Relaxed structures: In4SbAs3Sn4S4

In In4SbAs3Sn4S4, every Sn atom was replaced by Si or Ge. Each began in the structure of In4SbAs3Sn4S4, and the atoms and the lattice relaxed within its symmetry.

In4SbAs3Si4S4 (R3m), unstable to distortion according to a learned potential, relaxed in PBEsol (GPAW):
{"group": "R3m", "cell": {"a": 8.832, "c": 17.237}, "sites": [["As", "9b", 0.0019, 0.501, 0.1171], ["In", "3a", 0, 0, 0.4952], ["In", "9b", 0.0147, 0.5073, 0.4957], ["S", "3a", 0, 0, 0.6419], ["S", "9b", 0.0029, 0.5015, 0.6419], ["Sb", "3a", 0, 0, 0.1213], ["Si", "3a", 0, 0, 0.9713], ["Si", "9b", 0.0011, 0.5005, 0.975]]}

In4SbAs3Ge4S4 (R3m), unstable to distortion according to a learned potential, relaxed in PBEsol (GPAW):
{"group": "R3m", "cell": {"a": 8.967, "c": 17.401}, "sites": [["As", "9b", 0.0014, 0.5007, 0.1201], ["Ge", "3a", 0, 0, 0.969], ["Ge", "9b", 0.0008, 0.5004, 0.974], ["In", "3a", 0, 0, 0.4953], ["In", "9b", 0.0132, 0.5066, 0.4955], ["S", "3a", 0, 0, 0.6412], ["S", "9b", 0.0016, 0.5008, 0.6409], ["Sb", "3a", 0, 0, 0.1219]]}

In4SbAs3Ge4S4 (R3m), held on the lattice of In4SbAs3Sn4S4, relaxed in r2SCAN (VASP):
{"group": "R3m", "cell": {"a": 9.387, "c": 17.793}, "sites": [["As", "9b", 0.1668, 0.3336, 0.4545], ["Ge", "3a", 0, 0, 0.9704], ["Ge", "9b", 0.0001, 0.5, 0.9779], ["In", "3a", 0, 0, 0.4943], ["In", "9b", 0.0115, 0.5058, 0.4947], ["S", "3a", 0, 0, 0.6379], ["S", "9b", 0.0034, 0.5017, 0.6377], ["Sb", "3a", 0, 0, 0.1213]]}

In4SbAs3Ge4S4 (R3m), held on the lattice of In4SbAs3Sn4S4, relaxed in PBEsol (GPAW):
{"group": "R3m", "cell": {"a": 9.308, "c": 17.332}, "sites": [["As", "9b", 0.0003, 0.5001, 0.1217], ["Ge", "3a", 0, 0, 0.9688], ["Ge", "9b", 0.0005, 0.5003, 0.9748], ["In", "3a", 0, 0, 0.4938], ["In", "9b", 0.0122, 0.5061, 0.4941], ["S", "3a", 0, 0, 0.6404], ["S", "9b", 0.0025, 0.5012, 0.6403], ["Sb", "3a", 0, 0, 0.123]]}
